Relaxed structures: Ti8C5

One point defect at a time was put into Ti8C5: C vacancy (site 1 of 3); C vacancy (site 3 of 3); B interstitial. The perfect cell has 26 atoms. Its lattice was held, and the atoms relaxed.

A neutral C vacancy (site 1 of 3) in Ti8C5 (R-3m), 26-atom cell, relaxed in PBE:
{"group": "C2/m", "cell": {"a": 10.622, "b": 6.133, "c": 10.529, "beta": 109.65}, "sites": [["C", "2b", 0, 0.5, 0], ["C", "2c", 0, 0, 0.5], ["C", "2d", 0, 0.5, 0.5], ["C", "4e", 0.25, 0.25, 0], ["C", "4f", 0.25, 0.25, 0.5], ["C", "4i", 0.2459, 0, 0.2482], ["Ti", "4i", 0.1279, 0.5, 0.3839], ["Ti", "4i", 0.131, 0, 0.3809], ["Ti", "4i", 0.1316, 0.5, 0.8816], ["Ti", "4i", 0.1319, 0, 0.8801], ["Ti", "8j", 0.1254, 0.2576, 0.6182], ["Ti", "8j", 0.1285, 0.2506, 0.1209]]}

A neutral C vacancy (site 3 of 3) in Ti8C5 (R-3m), 26-atom cell, relaxed in PBE:
{"group": "R-3m", "cell": {"a": 6.133, "c": 29.749}, "sites": [["C", "3b", 0, 0, 0.5], ["C", "6c", 0, 0, 0.2493], ["C", "18h", 0.0014, 0.5007, 0.7486], ["Ti", "6c", 0, 0, 0.1206], ["Ti", "6c", 0, 0, 0.3765], ["Ti", "18h", 0.0043, 0.5021, 0.3776], ["Ti", "18h", 0.0116, 0.5058, 0.1225]]}

A neutral B interstitial in Ti8C5 (R-3m), 26-atom cell, relaxed in PBE:
{"group": "C2/m", "cell": {"a": 10.622, "b": 6.133, "c": 10.529, "beta": 109.65}, "sites": [["B", "2b", 0, 0.5, 0], ["C", "2a", 0, 0, 0], ["C", "2d", 0, 0.5, 0.5], ["C", "4i", 0.2464, 0, 0.7424], ["C", "4i", 0.2498, 0.5, 0.7466], ["C", "8j", 0.0005, 0.2478, 0.7476], ["Ti", "4i", 0.1174, 0.5, 0.3697], ["Ti", "4i", 0.1197, 0, 0.8671], ["Ti", "4i", 0.1217, 0, 0.3681], ["Ti", "4i", 0.122, 0.5, 0.8675], ["Ti", "8j", 0.1219, 0.2459, 0.13], ["Ti", "8j", 0.1261, 0.258, 0.6311]]}
